Relaxed structures: Ti4Si3Ge

One point defect at a time was put into Ti4Si3Ge: Ge vacancy; Ti vacancy (site 1 of 2); Ge-on-Ti antisite (site 2 of 2). The perfect cell has 32 atoms. Its lattice was held, and the atoms relaxed.

A neutral Ti vacancy (site 1 of 2) in Ti4Si3Ge (Fmmm), 32-atom cell, relaxed in PBE (VASP):
{"group": "C2/m", "cell": {"a": 11.507, "b": 14.622, "c": 7.612, "beta": 131.41}, "sites": [["Ge", "4f", 0.25, 0.25, 0.5], ["Ge", "4i", 0.2482, 0, 0.9993], ["Si", "4e", 0.25, 0.25, 0], ["Si", "4i", 0.2383, 0.5, 0.485], ["Si", "8j", 0.0011, 0.3778, 0.7513], ["Si", "8j", 0.0034, 0.1282, 0.7523], ["Ti", "2b", 0, 0.5, 0], ["Ti", "2c", 0, 0, 0.5], ["Ti", "2d", 0, 0.5, 0.5], ["Ti", "4g", 0, 0.2573, 0], ["Ti", "4h", 0, 0.2589, 0.5], ["Ti", "8j", 0.2301, 0.123, 0.2336], ["Ti", "8j", 0.2411, 0.1248, 0.7398]]}

A neutral Ge-on-Ti antisite (site 2 of 2) in Ti4Si3Ge (Fmmm), 32-atom cell, relaxed in PBE (VASP):
{"group": "C2/m", "cell": {"a": 16.485, "b": 8.63, "c": 7.612, "beta": 117.5}, "sites": [["Ge", "2c", 0, 0, 0.5], ["Ge", "4i", 0.1234, 0.5, 0.8734], ["Ge", "4i", 0.1303, 0, 0.375], ["Si", "4e", 0.25, 0.25, 0], ["Si", "4f", 0.25, 0.25, 0.5], ["Si", "4i", 0.1201, 0.5, 0.3689], ["Si", "4i", 0.1342, 0, 0.8907], ["Si", "8j", 0.0024, 0.2703, 0.2461], ["Ti", "2a", 0, 0, 0], ["Ti", "2b", 0, 0.5, 0], ["Ti", "2d", 0, 0.5, 0.5], ["Ti", "4i", 0.2371, 0.5, 0.7313], ["Ti", "4i", 0.2394, 0.5, 0.2443], ["Ti", "8j", 0.1205, 0.229, 0.6242], ["Ti", "8j", 0.1246, 0.2398, 0.1211]]}
